Cd3Zn4Te7 (Cm)

The starting structure is that of ZnTe (F-43m), with 3/7 of the Zn replaced by Cd in one ordered arrangement.

How was it computed?
Our DFT code relaxed the cell in HSE06, with our DFT code's soft PAW datasets, plane waves to 420 eV, Gaussian smearing of 0.02 eV, and energies, forces and stresses corrected to twice the k-points along each axis by r2SCAN's change. A copy was also relaxed with r2SCAN (our DFT code).

Computing times, on virtual CPUs of a shared AMD EPYC server
Method | k-points | One run
HSE06 (our DFT code) | 3×3×1 | 65 s on 2 CPUs
r2SCAN (our DFT code) | 6×6×2 | 2.1 min on 2 CPUs
r2SCAN+SOC (our DFT code) | 6×6×2 | 2.2 min on 6 CPUs
M05-2X (VASP) | 3×3×1 | not given
One run is the wall time to compute the 14-atom cell from scratch, at fixed geometry with those k-points, plus any analysis of its bands, orbitals and charges, which differs between methods. Semilocal runs correct the energies, forces and stresses of HSE06 (our DFT code) for a coarse k-mesh, and a single run's time leaves them out.

Spin-orbit coupling is left out of the properties listed below, though the crystal holds Te. The HSE06 k-mesh is coarse, which can put its gap about 0.1 eV off.

Where are the atoms?
data_Cd3Zn4Te7
_symmetry_space_group_name_H-M 'Cm'
_symmetry_Int_Tables_number 8
_cell_length_a 14.812
_cell_length_b 4.46
_cell_length_c 13.457
_cell_angle_alpha 90
_cell_angle_beta 95.91
_cell_angle_gamma 90
loop_
_atom_site_label
_atom_site_fract_x
_atom_site_fract_y
_atom_site_fract_z
Zn1 0.0734 0 0.7881
Zn2 0.7835 0 0.6462
Zn3 0.9311 0 0.2105
Zn4 0.6418 0 0.0688
Cd1 0.4981 0 0.5061
Cd2 0.2153 0 0.3527
Cd3 0.3572 0 0.9293
Te1 0.6116 0 0.6893
Te2 0.3139 0 0.5446
Te3 0.0302 0 0.3866
Te4 0.7553 0 0.2364
Te5 0.4701 0 0.1127
Te6 0.1715 0 0.9658
Te7 0.8969 0 0.8131

What is known of its stability?
At 0 K, PBEsol in our DFT code finds no imaginary vibration at the zone centre.

What does the calculation predict?
Property | Method and value
Band gap (eV) | HSE06 gives 1.81, r2SCAN gives 1.41
Formation energy (eV/atom) | HSE06 gives −0.604, r2SCAN gives −0.557
Volume per atom (Å³) | HSE06 gives 31.58, r2SCAN gives 31.26
Bulk modulus (GPa) | HSE06 gives 44, r2SCAN gives 45

In HSE06 the gap is direct. M05-2X typically makes a semiconductor's gap 2.1 eV too wide. The hybrid M05-2X in the program VASP disagrees on the band gap, giving 4.15 eV. LDA in the program VASP disagrees on the band gap, giving 0.65 eV.